Zr3Fe8Zn (R3m)

The starting structure is a calculated one from the Open Quantum Materials Database.

Method
VASP relaxed the cell in PBEsol, with PBE PAW potentials (Fe, Zn, Zr_sv), a 450 eV cutoff, Gaussian smearing of 0.1 eV. That geometry also served for OFR2 (VASP) and r2SCAN (VASP).

Computing times, on virtual CPUs of a shared Intel Xeon server
Method | k-points | One run
PBEsol (VASP) | 8×8×8 | 2.5 min on 16 CPUs
OFR2 (VASP) | 8×8×8 | 5 min on 16 CPUs
r2SCAN (VASP) | 8×8×8 | 9.9 min on 16 CPUs
One run is the wall time to compute the 12-atom cell from scratch, at fixed geometry with those k-points, plus any analysis of its bands, orbitals and charges, which differs between methods.

OFR2 is an orbital-free form of r2SCAN, made for metals, which takes the density's Laplacian in place of the kinetic energy density. The density of states is a broadened average over interpolated bands, and can be 20% or more from the value at the Fermi level itself. The spins were started parallel.

Properties
Formation energy (eV/atom): PBEsol gives −0.263
Spin moment per atom (μB): PBEsol gives 0.94, OFR2 gives 1.00, r2SCAN gives 1.15
Volume per atom (Å³): PBEsol gives 13.22
Density of states within 0.4 eV of E_F (states/eV per atom): PBEsol gives 0.88, OFR2 gives 0.75, r2SCAN gives 0.63

It has no band gap in PBEsol, and the states at the Fermi level are mainly Fe d.

Structure
The crystal is trigonal (R3m). Its primitive cell in POSCAR format:
Zr3Fe8Zn
1.0
-4.8206 0 0
2.4103 -4.1747 0
2.4103 1.3916 7.8846
Fe Zn Zr
8 1 3
Direct
0.3681 0.6841 0.0522
0.3674 0.1837 0.5511
0.3704 0.4339 0.8043
0.8678 0.4339 0.8043
0.3704 0.9365 0.8043
0.3668 0.9324 0.2992
0.8648 0.9324 0.2992
0.3668 0.4344 0.2992
0.7391 0.3696 0.1086
0.0001 0.0001 0.0002
0.7447 0.8723 0.617
0.9825 0.4912 0.4737